Crystal record: Co7Ni (Fm-3m)

This crystal was modelled from Ni (Fm-3m) by replacing 87.5% of the Ni by Co in an ordered pattern.

PBEsol: plane-wave DFT (VASP), gave the structure
PET-OMat-S: machine-learned potential, relaxed for itself
r2SCAN: meta-GGA DFT (GPAW), at the PBEsol geometry
MS0: meta-GGA DFT (VASP), at the PBEsol geometry

Computing times, on virtual CPUs of a shared Intel Xeon server
Method | k-points | One run
PBEsol (VASP) | 9×9×9 | not given
r2SCAN (GPAW) | 9×9×9 | 5 min on 8 CPUs
MS0 (VASP) | 9×9×9 | not given
RPA@PBEsol (VASP) | n/a | not given
PET-OMat-S | n/a | under 1 s on 1 CPU
PBEsol+DMFT (w2dynamics) | 12×12×12 | not given
One run is the wall time to compute the 8-atom cell from scratch, at fixed geometry with those k-points, plus any analysis of its bands, orbitals and charges, which differs between methods. The RPA's time for a cell covers about twenty starts of its program, on the primitive cell and several k-meshes, which count as one run. DMFT's k-points and times are for primitive cells, which can have fewer atoms, and one run covers its bands and all the iterations of its loop.

MS0 is the first meta-GGA “made simple”. The density of states is a broadened average over interpolated bands, and can be 20% or more from the value at the Fermi level itself. The spins were started parallel, and another order may lie lower.

The crystal is cubic (Fm-3m). Its primitive cell in extended XYZ format, in Å:
8
Lattice="0 3.4611 3.4611 3.4611 0 3.4611 3.4611 3.4611 0" pbc="T T T"
Co 0 0 0
Co 1.731 1.731 0
Co 1.731 0 1.731
Co 3.461 1.731 1.731
Co 0 1.731 1.731
Co 1.731 1.731 3.461
Co 3.461 3.461 3.461
Ni 1.731 3.461 1.731

Property | Method and value
Formation energy (eV/atom) | PBEsol gives 0.014, PET-OMat-S gives 0.011
Spin moment per atom (μB) | PBEsol gives 1.49, r2SCAN gives 1.68, MS0 gives 1.63
Volume per atom (Å³) | PBEsol gives 10.37, PET-OMat-S gives 10.84
Bulk modulus (GPa) | PET-OMat-S gives 170
Density of states within 0.4 eV of E_F (states/eV per atom) | PBEsol gives 1.12, r2SCAN gives 0.87, MS0 gives 0.66

It has no band gap in PBEsol, and the states at the Fermi level are mainly Co d. Dynamical mean-field theory (PBEsol+DMFT in w2dynamics; U = 7.3 eV and J = 0.88 eV on Co d; U = 8.5 eV and J = 0.93 eV on Ni d) describes the paramagnet at 600 K. Such results depend on U and J. The paramagnet is a Fermi liquid. It has a mass enhancement of 2.2 and unscreened d moments of up to 0.7 μB.

At 0 K, PET-OMat-S finds no imaginary vibration in a supercell of 64 atoms. The RPA's numerical error is about 5 meV per atom in a crystal with a clear gap and 15 in one without (40 in a magnetic metal), or at times three times that, so it doesn't resolve smaller differences. Its formation energies count from magnetic elements whose own energies can be 0.1 to 0.2 eV per atom off. In RPA@PBEsol (VASP), at the PBEsol geometry and so with some strain energy, this crystal's formation energy from the elements is 0.021 eV/atom, and its energy of mixing from Ni and Co in the Fm-3m structure is −6.7 meV/atom.